Relaxed structures: SnSi2Ge3

A uniaxial stress strained SnSi2Ge3 along [010]. Positive strain is tensile. Indices refer to the conventional cell of the ordered crystal (Imm2). On the cubic axes of the simpler crystal in which Si and Sn aren't told apart, [010] is of the type <110>. The atoms and the rest of the lattice relaxed, so that the only stress is the imposed one.

SnSi2Ge3 (Imm2), relaxed in LDA (VASP):
{"group": "Imm2", "cell": {"a": 4.015, "b": 12.031, "c": 5.683}, "sites": [["Ge", "2a", 0, 0, 0.7828], ["Ge", "4d", 0, 0.3222, 0.7339], ["Si", "4d", 0, 0.169, 0], ["Sn", "2b", 0, 0.5, 0.9994]]}

SnSi2Ge3 (Imm2), -1% uniaxial strain along [010], relaxed in LDA (VASP):
{"group": "Imm2", "cell": {"a": 4.016, "b": 11.911, "c": 5.706}, "sites": [["Ge", "2a", 0, 0, 0.2178], ["Ge", "4d", 0, 0.3222, 0.2668], ["Si", "4d", 0, 0.1692, 0.9994], ["Sn", "2b", 0, 0.5, 0.9998]]}

SnSi2Ge3 (Imm2), -2% uniaxial strain along [010], relaxed in LDA (VASP):
{"group": "Imm2", "cell": {"a": 4.018, "b": 11.79, "c": 5.728}, "sites": [["Ge", "2a", 0, 0, 0.2184], ["Ge", "4d", 0, 0.3221, 0.2676], ["Si", "4d", 0, 0.1694, 0.9987], ["Sn", "2b", 0, 0.5, 0.9989]]}

SnSi2Ge3 (Imm2), -3% uniaxial strain along [010], relaxed in LDA (VASP):
{"group": "Imm2", "cell": {"a": 4.019, "b": 11.67, "c": 5.749}, "sites": [["Ge", "2a", 0, 0, 0.781], ["Ge", "4d", 0, 0.3221, 0.7315], ["Si", "4d", 0, 0.1697, 0.002], ["Sn", "2b", 0, 0.5, 0.002]]}

SnSi2Ge3 (Imm2), -3% uniaxial strain along [010], other dimensions held, relaxed in LDA (VASP):
{"group": "Imm2", "cell": {"a": 4.015, "b": 11.67, "c": 5.683}, "sites": [["Ge", "2a", 0, 0, 0.2188], ["Ge", "4d", 0, 0.322, 0.2686], ["Si", "4d", 0, 0.1696, 0.9978], ["Sn", "2b", 0, 0.5, 0.9984]]}
